Monoclinic VMoSi2Ge2 from first principles

VMoSi2Ge2 was built from VMoSi4 (C2/m) by replacing 50% of the Si by Ge in an ordered pattern.

Structure relaxed by r2SCAN in our DFT code. Relaxed separately: the hybrid HSE06 (our DFT code), PBEsol (our DFT code) and the machine-learned potential PET-OMat-S.

Computing times, on virtual CPUs of a shared AMD EPYC server
Method | k-points | One run
r2SCAN (our DFT code) | 12×12×6 | 1.9 min on 1 CPU
PBEsol (our DFT code) | 12×12×6 | 77 s on 1 CPU
MS-PBEl (VASP) | 12×12×6 | not given
r2SCAN (our DFT code, second run) | 12×12×6 | 71 s on 1 CPU
HSE12 (our DFT code) | 10×10×5 | 1.7 min on 4 CPUs
HSE06 (our DFT code) | 10×10×5 | 86 s on 4 CPUs
PET-OMat-S | n/a | under 1 s on 1 CPU
One run is the wall time to compute the 6-atom cell from scratch, at fixed geometry with those k-points, plus any analysis of its bands, orbitals and charges, which differs between methods.

HSE06 tends to make a metal's bands too wide and its moments too large, so a GGA is often nearer to measurement. The density of states is a broadened average over interpolated bands, and can be 20% or more from the value at the Fermi level itself.

Monoclinic, Cm (No. 8), with a = 8.615 Å, b = 3.231 Å, c = 6.442 Å, β = 111.9°
Ge 2a (0.666, 0, 0.838), 2a (0.663, 0, 0.326)
Si 2a (0.339, 0, 0.166), 2a (0.339, 0, 0.673)
V 2a (0.997, 0, 0.998)
Mo 2a (0.997, 0, 0.499)

At 0 K, r2SCAN finds no imaginary vibration at the zone centre. Its r2SCAN energy of mixing from VMoSi4 and VMoGe4 in the C2/m structure is +31 meV/atom.

Formation energy (eV/atom): r2SCAN gives −0.229, HSE06 gives −0.299, PBEsol gives −0.375, PET-OMat-S gives −0.258
Volume per atom (Å³): r2SCAN gives 13.86, HSE06 gives 13.69, PBEsol gives 13.72, PET-OMat-S gives 14.15
Bulk modulus (GPa): PBEsol gives 181, PET-OMat-S gives 161
Density of states within 0.4 eV of E_F (states/eV per atom): r2SCAN gives 0.34, HSE06 gives 0.29, PBEsol gives 0.35
Shear modulus (GPa): PBEsol gives 145, PET-OMat-S gives 127
Debye temperature from elasticity (K): PBEsol gives 622, PET-OMat-S gives 587

It has no band gap in r2SCAN, and the states at the Fermi level are mainly V d and Mo d. It has none in HSE12 or HSE06 either.